Relaxed structures: ZnCr2S4

A uniaxial stress strained ZnCr2S4 along [001]. Positive strain is tensile. The atoms and the rest of the lattice relaxed, so that the only stress is the imposed one.

ZnCr2S4 (Fd-3m), spin-polarized, relaxed in PBE:
{"group": "Fd-3m", "origin": 2, "cell": {"a": 10.034}, "sites": [["Cr", "16d", 0, 0, 0.5], ["S", "32e", 0.0105, 0.0105, 0.7395], ["Zn", "8a", 0.125, 0.125, 0.125]]}

ZnCr2S4 (Fd-3m), -0.5% uniaxial strain along [001], spin-polarized, relaxed in PBE:
{"group": "I4_1/amd", "origin": 2, "cell": {"a": 7.107, "c": 9.984}, "sites": [["Cr", "8c", 0, 0, 0], ["S", "16h", 0, 0.0217, 0.7597], ["Zn", "4b", 0, 0.25, 0.375]]}

ZnCr2S4 (Fd-3m), -1% uniaxial strain along [001], spin-polarized, relaxed in PBE:
{"group": "I4_1/amd", "origin": 2, "cell": {"a": 7.119, "c": 9.934}, "sites": [["Cr", "8c", 0, 0, 0], ["S", "16h", 0, 0.0224, 0.759], ["Zn", "4b", 0, 0.25, 0.375]]}

ZnCr2S4 (Fd-3m), -1.5% uniaxial strain along [001], spin-polarized, relaxed in PBE:
{"group": "I4_1/amd", "origin": 2, "cell": {"a": 7.131, "c": 9.884}, "sites": [["Cr", "8c", 0, 0, 0], ["S", "16h", 0, 0.0231, 0.7582], ["Zn", "4b", 0, 0.25, 0.375]]}

ZnCr2S4 (Fd-3m), -1.5% uniaxial strain along [001], other dimensions held, spin-polarized, relaxed in PBE:
{"group": "I4_1/amd", "origin": 2, "cell": {"a": 7.095, "c": 9.884}, "sites": [["Cr", "8c", 0, 0, 0], ["S", "16h", 0, 0.0223, 0.7586], ["Zn", "4b", 0, 0.25, 0.375]]}
